Orthorhombic Sr3Sn2O7 from first principles

Sr3Sn2O7 was built from Ba3Sn2O7 (Cmmm) by replacing Ba by Sr.

Method
Structure relaxed by r2SCAN in a DFT program. Also run on that structure: the hybrid HSE06. Relaxed separately: PBEsol.

Computing times, on virtual CPUs of a shared Intel Xeon server
Method | k-points | One run
r2SCAN | 7×6×6 | 2 min on 1 CPU
PBEsol | 7×6×6 | 62 s on 1 CPU
r2SCAN+rVV10 | 7×6×6 | 59 s on 1 CPU
HSE06 | 4×4×4 | 73 s on 2 CPUs
DD-r2SCANH | 4×4×4 | 2.6 min on 2 CPUs
One run is the wall time to compute the 12-atom cell from scratch, at fixed geometry with those k-points, plus any analysis of its bands, orbitals and charges, which differs between methods. One run of DD-r2SCANH leaves out the run for its permittivity.

A machine-learned potential finds that this structure, once disturbed, distorts and gains at least 144 meV per atom.

Structure
The crystal is orthorhombic (Cmmm). Its primitive cell in fractional coordinates:
a, b, c = 3.979, 4.094, 10.853 Å; α, β, γ = 79.13°, 90°, 90°
O 0.5 0.5 0
O 0 0.5949 0.8103
O 0 0.4051 0.1897
O 0.5 0.9061 0.1878
O 0.5 0.0939 0.8122
O 0.5 0.6922 0.6156
O 0.5 0.3078 0.3844
Sn 0.5 0.5966 0.8067
Sn 0.5 0.4034 0.1933
Sr 0 0 0
Sr 0 0.8201 0.3597
Sr 0 0.1799 0.6403

Properties
Property | Method and value
Band gap (eV) | r2SCAN gives 2.74, HSE06 gives 3.61, PBEsol gives 2.00
Formation energy (eV/atom) | r2SCAN gives −2.435, PBEsol gives −2.266
Volume per atom (Å³) | r2SCAN gives 14.47, PBEsol gives 14.39
Harmonic-mean electron mass (m_e) | r2SCAN gives 0.299, PBEsol gives 0.277

In r2SCAN the gap is indirect; the valence edge is mainly O p; the conduction edge is mainly Sn s and O s. The machine-learned potential MACE-MPA-0 disagrees on the volume per atom, giving 16.08 Å³. The hybrid DD-r2SCANH in a DFT program disagrees on the band gap, giving 4.91 eV.

Experiment
A sample of this composition has been made, with a cell that fits Cmc21 (Xu et al., 2020).

Stability
At 0 K, r2SCAN finds it unstable, with imaginary vibration at the zone centre (down to 29i cm⁻¹).